Relaxed structures: YNi2Cu4

Films of YNi2Cu4 with (101) faces were cut to different thicknesses. Each has the bulk's composition, and bare surfaces. Indices refer to the conventional cell of the ordered crystal (I4/mmm). The in-plane lattice was held at the bulk's, and all atoms relaxed.

YNi2Cu4 (I4/mmm), relaxed in PBEsol:
{"group": "I4/mmm", "cell": {"a": 6.191, "c": 4.779}, "sites": [["Cu", "8h", 0.194, 0.194, 0.5], ["Ni", "4d", 0, 0.5, 0.25], ["Y", "2a", 0, 0, 0]]}

The (101) surface of YNi2Cu4 (I4/mmm), 3.8 Å film, relaxed in r2SCAN:
7
Lattice="5.014 -0.0008 0 -1.1517 4.8799 0 0 0 15.315" pbc="T T F"
Cu 1.19 0.584 6.487
Cu 3.567 3.586 6.487
Ni 3.591 1.125 6.855
Y 1.15 3.058 7.657
Ni 4.875 0.109 8.46
Cu 2.262 0.651 8.828
Cu 3.748 2.528 8.828

The (101) surface of YNi2Cu4 (I4/mmm), 3.8 Å film, relaxed in PBEsol:
7
Lattice="4.9873 0 0 -1.1448 4.8541 0 0 0 15.315" pbc="T T F"
Cu 1.183 0.587 6.495
Cu 3.543 3.568 6.495
Ni 3.578 1.116 6.845
Y 1.145 3.042 7.657
Ni 4.844 0.113 8.469
Cu 2.252 0.643 8.82
Cu 3.734 2.515 8.82

The (101) surface of YNi2Cu4 (I4/mmm), 7.6 Å film, relaxed in r2SCAN:
14
Lattice="5.014 -0.0008 0 -1.1517 4.8799 0 0 0 19.0982" pbc="T T F"
Cu 1.188 0.568 6.521
Cu 3.582 3.593 6.521
Ni 3.621 1.102 6.811
Y 1.172 3.041 7.629
Ni 4.801 0.168 8.594
Cu 2.293 0.602 8.83
Cu 3.803 2.509 8.83
Cu 0.801 1.784 10.268
Cu 2.31 3.691 10.268
Ni -0.198 4.125 10.504
Y 3.431 1.252 11.469
Ni 0.982 3.191 12.288
Cu 1.021 0.7 12.577
Cu 3.416 3.725 12.577

The (101) surface of YNi2Cu4 (I4/mmm), 7.6 Å film, relaxed in PBEsol:
14
Lattice="4.9873 0 0 -1.1448 4.8541 0 0 0 19.0982" pbc="T T F"
Cu 1.184 0.569 6.537
Cu 3.56 3.571 6.537
Ni 3.604 1.095 6.815
Y 1.165 3.026 7.642
Ni 4.777 0.166 8.599
Cu 2.282 0.598 8.832
Cu 3.784 2.496 8.832
Cu 0.795 1.775 10.266
Cu 2.297 3.673 10.266
Ni -0.198 4.104 10.499
Y 3.415 1.245 11.456
Ni 0.975 3.176 12.283
Cu 1.019 0.7 12.562
Cu 3.395 3.702 12.562

The (101) surface of YNi2Cu4 (I4/mmm), 11.3 Å film, relaxed in r2SCAN:
21
Lattice="5.014 -0.0008 0 -1.1517 4.8799 0 0 0 22.8813" pbc="T T F"
Cu 1.185 0.567 6.508
Cu 3.582 3.596 6.508
Ni 3.607 1.113 6.803
Y 1.173 3.04 7.616
Ni 4.793 0.174 8.587
Cu 2.289 0.596 8.814
Cu 3.807 2.515 8.814
Cu 0.805 1.795 10.27
Cu 2.3 3.683 10.27
Ni -0.206 4.132 10.492
Y 3.453 1.235 11.441
Ni 0.946 3.219 12.389
Cu 1.086 0.676 12.611
Cu 3.454 3.667 12.611
Cu -0.397 1.875 14.067
Cu 1.946 4.835 14.067
Ni 2.112 2.296 14.295
Y -0.433 4.311 15.265
Ni 3.298 1.357 16.078
Cu 0.706 1.904 16.374
Cu 2.171 3.755 16.374

The (101) surface of YNi2Cu4 (I4/mmm), 11.3 Å film, relaxed in PBEsol:
21
Lattice="4.9873 0 0 -1.1448 4.8541 0 0 0 22.8813" pbc="T T F"
Cu 1.183 0.568 6.534
Cu 3.562 3.573 6.534
Ni 3.594 1.103 6.817
Y 1.167 3.024 7.641
Ni 4.771 0.171 8.601
Cu 2.28 0.592 8.827
Cu 3.79 2.499 8.827
Cu 0.8 1.784 10.278
Cu 2.289 3.666 10.278
Ni -0.204 4.109 10.497
Y 3.434 1.229 11.441
Ni 0.941 3.203 12.384
Cu 1.082 0.674 12.603
Cu 3.435 3.646 12.603
Cu -0.398 1.867 14.055
Cu 1.934 4.813 14.055
Ni 2.098 2.287 14.28
Y -0.43 4.288 15.24
Ni 3.275 1.356 16.064
Cu 0.699 1.891 16.348
Cu 2.163 3.74 16.348
